Crystal record: CdZn3Se2Te2 (Cmm2)

The starting structure is that of CdZn3Se4 (P-43m), with half of the Se replaced by Te in one ordered arrangement.

PBE: plane-wave DFT (our DFT code), gave the structure
PBE0@PBE: hybrid DFT (GPAW), at the PBE geometry
PET-OMAD-S: machine-learned potential, relaxed for itself
r2SCAN: meta-GGA DFT (our DFT code), relaxed for itself

Computing times, on virtual CPUs of a shared Intel Xeon (Granite Rapids) server
Method | k-points | One run
PBE (our DFT code) | 5×5×5 | 1.9 min on 1 CPU
r2SCAN (our DFT code) | 5×5×5 | 3.9 min on 2 CPUs
PBE0@PBE (GPAW) | 3×3×3 | not given
PET-OMAD-S | n/a | under 1 s on 1 CPU
One run is the wall time to compute the 8-atom cell from scratch, at fixed geometry with those k-points, plus any analysis of its bands, orbitals and charges, which differs between methods.

Spin-orbit coupling is left out of the properties listed below, though the crystal holds Te.

The crystal is orthorhombic (Cmm2). Its primitive cell in extended XYZ format, in Å:
8
Lattice="4.3087 -4.2886 0 4.3087 4.2886 0 0 0 6.0581" pbc="T T T"
Zn 2.154 2.144 3.131
Zn 2.154 -2.144 3.131
Zn 4.309 0 5.95
Se 2.253 0 4.487
Se 6.364 0 4.487
Cd 0 0 5.941
Te 4.309 2.066 1.582
Te 4.309 -2.066 1.582

Zn has 2 Se at 2.52 to 2.54 and 2 Te at 2.66 to 2.67 Å; Cd has 2 Se at 2.68 and 2 Te at 2.80 Å.

Property | PBE | PBE0@PBE | PET-OMAD-S | r2SCAN
Band gap (eV) | 0.65 | 2.11 | n/a | 1.23
Formation energy (eV/atom) | −0.547 | n/a | −0.493 | −0.661
Volume per atom (Å³) | 27.99 | n/a | 26.55 | 27.10
Bulk modulus (GPa) | 46 | n/a | 52 | n/a
Harmonic-mean electron mass (m_e) | 0.070 | n/a | n/a | 0.113
Harmonic-mean hole mass (m_e) | 0.17 | n/a | n/a | 0.25

In PBE the gap is direct; the valence edge is mainly Te p and Se p.

At 0 K, PBE finds no imaginary vibration at the zone centre.